Sr2RuPd3Ga4 (P-4m2)

Sr2RuPd3Ga4 was modelled from Sr2PtPd3Ga4 (P-4m2) by replacing Pt by Ru.

How was it computed?
VASP relaxed the cell in r2SCAN, with PBE PAW potentials (Ga_d, Sr_sv, Ru_pv, Pd), a 450 eV cutoff, Gaussian smearing of 0.1 eV. A copy was also relaxed with the machine-learned potential PET-OMat-S.

Computing times, on virtual CPUs of a shared Intel Xeon server
Method | k-points | One run
r2SCAN (VASP) | 7×7×3 | not given
r2SCAN (GPAW) | 7×7×3 | 11 min on 6 CPUs
mBEEF (VASP) | 7×7×3 | not given
PET-OMat-S | n/a | under 1 s on 1 CPU
One run is the wall time to compute the 10-atom cell from scratch, at fixed geometry with those k-points, plus any analysis of its bands, orbitals and charges, which differs between methods.

The density of states is a broadened average over interpolated bands, and can be 20% or more from the value at the Fermi level itself.

What does the calculation predict?
Property | r2SCAN | PET-OMat-S
Formation energy (eV/atom) | −0.663 | −0.613
Volume per atom (Å³) | 19.66 | 20.27
Bulk modulus (GPa) | n/a | 79
Density of states at E_F (states/eV per atom) | 0.42 | n/a

It has no band gap in r2SCAN.

What is known of its stability?
At 0 K, PET-OMat-S finds no imaginary vibration in a supercell of 40 atoms.

Where are the atoms?
{"space_group": "P-4m2 (No. 115)", "abc_angstrom": [4.36, 4.36, 10.341], "angles": [90, 90, 90], "sites": [["Ga", "1c", 0.5, 0.5, 0.5], ["Ga", "1d", 0, 0, 0.5], ["Ga", "2g", 0.5, 0, 0.1187], ["Sr", "2g", 0, 0.5, 0.2414], ["Pd", "1a", 0, 0, 0], ["Pd", "2g", 0.5, 0, 0.3711], ["Ru", "1b", 0.5, 0.5, 0]]}